Relaxed structures: Sc2Sb2Se3Te3

In Sc2Sb2Se3Te3 at 4 GPa, every Sb atom was replaced by P, As or In. Each began in the structure of Sc2Sb2Se3Te3, and the atoms and the lattice relaxed at 4 GPa within its symmetry.

Sc2Sb2Se3Te3 (Pm), at 4 GPa, relaxed in r2SCAN (VASP):
{"group": "Pm", "cell": {"a": 6.892, "b": 3.977, "c": 9.894, "beta": 104.19}, "sites": [["Sb", "1a", 0.1844, 0, 0.5934], ["Sb", "1b", 0.7063, 0.5, 0.5717], ["Sc", "1a", 0.6084, 0, 0.7798], ["Sc", "1b", 0.0896, 0.5, 0.7957], ["Se", "1a", 0.8017, 0, 0.3962], ["Se", "1a", 0.9745, 0, 0.9289], ["Se", "1b", 0.9021, 0.5, 0.2376], ["Te", "1a", 0.4046, 0, 0.211], ["Te", "1b", 0.2839, 0.5, 0.3924], ["Te", "1b", 0.4945, 0.5, 0.9433]]}

Sc2Sb2Se3Te3 (Pm), at 4 GPa, relaxed in PBEsol (VASP):
{"group": "Pm", "cell": {"a": 6.791, "b": 3.909, "c": 9.689, "beta": 104.34}, "sites": [["Sb", "1a", 0.1825, 0, 0.5977], ["Sb", "1b", 0.7105, 0.5, 0.5716], ["Sc", "1a", 0.6095, 0, 0.7784], ["Sc", "1b", 0.0906, 0.5, 0.8015], ["Se", "1a", 0.7981, 0, 0.3861], ["Se", "1a", 0.9765, 0, 0.941], ["Se", "1b", 0.8966, 0.5, 0.227], ["Te", "1a", 0.4005, 0, 0.2035], ["Te", "1b", 0.285, 0.5, 0.3934], ["Te", "1b", 0.5001, 0.5, 0.9497]]}

Sc2Sb2Se3Te3 (Pm), at 4 GPa, relaxed in OFR2 (VASP):
{"group": "Pm", "cell": {"a": 6.824, "b": 3.933, "c": 9.752, "beta": 104.25}, "sites": [["Sb", "1a", 0.1844, 0, 0.5955], ["Sb", "1b", 0.7073, 0.5, 0.5722], ["Sc", "1a", 0.6087, 0, 0.7796], ["Sc", "1b", 0.0901, 0.5, 0.798], ["Se", "1a", 0.8001, 0, 0.3913], ["Se", "1a", 0.9758, 0, 0.935], ["Se", "1b", 0.8995, 0.5, 0.2316], ["Te", "1a", 0.4024, 0, 0.207], ["Te", "1b", 0.2848, 0.5, 0.3927], ["Te", "1b", 0.4968, 0.5, 0.9472]]}

Sc2P2Se3Te3 (Pm), at 4 GPa, relaxed in r2SCAN (VASP):
{"group": "Pm", "cell": {"a": 6.791, "b": 3.817, "c": 9.457, "beta": 107.01}, "sites": [["P", "1a", 0.2247, 0, 0.6068], ["P", "1b", 0.7141, 0.5, 0.5795], ["Sc", "1a", 0.6204, 0, 0.7563], ["Sc", "1b", 0.1012, 0.5, 0.7656], ["Se", "1a", 0.0059, 0, 0.9271], ["Se", "1a", 0.7509, 0, 0.4108], ["Se", "1b", 0.8831, 0.5, 0.2361], ["Te", "1a", 0.3778, 0, 0.209], ["Te", "1b", 0.254, 0.5, 0.4174], ["Te", "1b", 0.5178, 0.5, 0.9415]]}

Sc2P2Se3Te3 (Pm), at 4 GPa, relaxed in PBEsol (VASP):
{"group": "Pm", "cell": {"a": 6.62, "b": 3.758, "c": 9.298, "beta": 105.86}, "sites": [["P", "1a", 0.2138, 0, 0.6081], ["P", "1b", 0.712, 0.5, 0.5774], ["Sc", "1a", 0.6155, 0, 0.7539], ["Sc", "1b", 0.0968, 0.5, 0.7692], ["Se", "1a", 0.7681, 0, 0.4061], ["Se", "1a", 0.9986, 0, 0.9369], ["Se", "1b", 0.8832, 0.5, 0.2308], ["Te", "1a", 0.3789, 0, 0.2038], ["Te", "1b", 0.2688, 0.5, 0.4177], ["Te", "1b", 0.5143, 0.5, 0.946]]}

Sc2P2Se3Te3 (Pm), at 4 GPa, relaxed in OFR2 (VASP):
{"group": "Pm", "cell": {"a": 6.696, "b": 3.782, "c": 9.344, "beta": 106.42}, "sites": [["P", "1a", 0.2197, 0, 0.6078], ["P", "1b", 0.7131, 0.5, 0.5795], ["Sc", "1a", 0.6183, 0, 0.7559], ["Sc", "1b", 0.0991, 0.5, 0.7678], ["Se", "1a", 0.0026, 0, 0.9327], ["Se", "1a", 0.76, 0, 0.4073], ["Se", "1b", 0.8823, 0.5, 0.2322], ["Te", "1a", 0.3773, 0, 0.2056], ["Te", "1b", 0.2615, 0.5, 0.4167], ["Te", "1b", 0.516, 0.5, 0.9445]]}

Sc2As2Se3Te3 (Pm), at 4 GPa, relaxed in r2SCAN (VASP):
{"group": "Pm", "cell": {"a": 6.81, "b": 3.89, "c": 9.591, "beta": 106.51}, "sites": [["As", "1a", 0.2147, 0, 0.6039], ["As", "1b", 0.7108, 0.5, 0.5783], ["Sc", "1a", 0.6167, 0, 0.7639], ["Sc", "1b", 0.0991, 0.5, 0.7744], ["Se", "1a", 0.0007, 0, 0.9266], ["Se", "1a", 0.7581, 0, 0.4037], ["Se", "1b", 0.8891, 0.5, 0.2351], ["Te", "1a", 0.3885, 0, 0.2114], ["Te", "1b", 0.2586, 0.5, 0.4109], ["Te", "1b", 0.5139, 0.5, 0.9419]]}

Sc2As2Se3Te3 (Pm), at 4 GPa, relaxed in PBEsol (VASP):
{"group": "Pm", "cell": {"a": 6.644, "b": 3.825, "c": 9.421, "beta": 105.0}, "sites": [["As", "1a", 0.1936, 0, 0.6026], ["As", "1b", 0.7109, 0.5, 0.5758], ["Sc", "1a", 0.6075, 0, 0.7605], ["Sc", "1b", 0.0918, 0.5, 0.7812], ["Se", "1a", 0.786, 0, 0.3982], ["Se", "1a", 0.9862, 0, 0.9371], ["Se", "1b", 0.892, 0.5, 0.2311], ["Te", "1a", 0.3936, 0, 0.2065], ["Te", "1b", 0.2818, 0.5, 0.4112], ["Te", "1b", 0.5066, 0.5, 0.9457]]}

Sc2As2Se3Te3 (Pm), at 4 GPa, relaxed in OFR2 (VASP):
{"group": "Pm", "cell": {"a": 6.699, "b": 3.847, "c": 9.472, "beta": 105.71}, "sites": [["As", "1a", 0.2039, 0, 0.603], ["As", "1b", 0.7096, 0.5, 0.5776], ["Sc", "1a", 0.6121, 0, 0.7627], ["Sc", "1b", 0.0959, 0.5, 0.7774], ["Se", "1a", 0.7734, 0, 0.4009], ["Se", "1a", 0.9944, 0, 0.9323], ["Se", "1b", 0.8894, 0.5, 0.2328], ["Te", "1a", 0.3898, 0, 0.2084], ["Te", "1b", 0.2711, 0.5, 0.4105], ["Te", "1b", 0.5105, 0.5, 0.9447]]}

Sc2In2Se3Te3 (Pm), at 4 GPa, relaxed in r2SCAN (VASP):
{"group": "Pm", "cell": {"a": 7.956, "b": 3.678, "c": 9.157, "beta": 113.3}, "sites": [["In", "1a", 0.7992, 0, 0.4698], ["In", "1b", 0.1557, 0.5, 0.4698], ["Sc", "1a", 0.6667, 0, 0.9494], ["Sc", "1b", 0.2496, 0.5, 0.1483], ["Se", "1a", 0.0033, 0, 0.1558], ["Se", "1a", 0.414, 0, 0.3869], ["Se", "1b", 0.5343, 0.5, 0.7292], ["Te", "1a", 0.2659, 0, 0.8922], ["Te", "1b", 0.6315, 0.5, 0.1838], ["Te", "1b", 0.8798, 0.5, 0.7648]]}

Sc2In2Se3Te3 (Pm), at 4 GPa, relaxed in PBEsol (VASP):
{"group": "Pm", "cell": {"a": 7.806, "b": 3.595, "c": 8.936, "beta": 111.85}, "sites": [["In", "1a", 0.8088, 0, 0.4669], ["In", "1b", 0.1579, 0.5, 0.4774], ["Sc", "1a", 0.674, 0, 0.9403], ["Sc", "1b", 0.2407, 0.5, 0.1479], ["Se", "1a", 0.4121, 0, 0.3844], ["Se", "1a", 0.998, 0, 0.1682], ["Se", "1b", 0.529, 0.5, 0.7194], ["Te", "1a", 0.268, 0, 0.8913], ["Te", "1b", 0.6203, 0.5, 0.1736], ["Te", "1b", 0.8913, 0.5, 0.7806]]}

Sc2In2Se3Te3 (Pm), at 4 GPa, relaxed in OFR2 (VASP):
{"group": "Pm", "cell": {"a": 7.842, "b": 3.627, "c": 9.019, "beta": 112.66}, "sites": [["In", "1a", 0.8067, 0, 0.4699], ["In", "1b", 0.1565, 0.5, 0.472], ["Sc", "1a", 0.6688, 0, 0.9443], ["Sc", "1b", 0.2468, 0.5, 0.1481], ["Se", "1a", 0.0014, 0, 0.1614], ["Se", "1a", 0.4143, 0, 0.3869], ["Se", "1b", 0.5286, 0.5, 0.7238], ["Te", "1a", 0.2643, 0, 0.8913], ["Te", "1b", 0.6281, 0.5, 0.18], ["Te", "1b", 0.8846, 0.5, 0.7724]]}
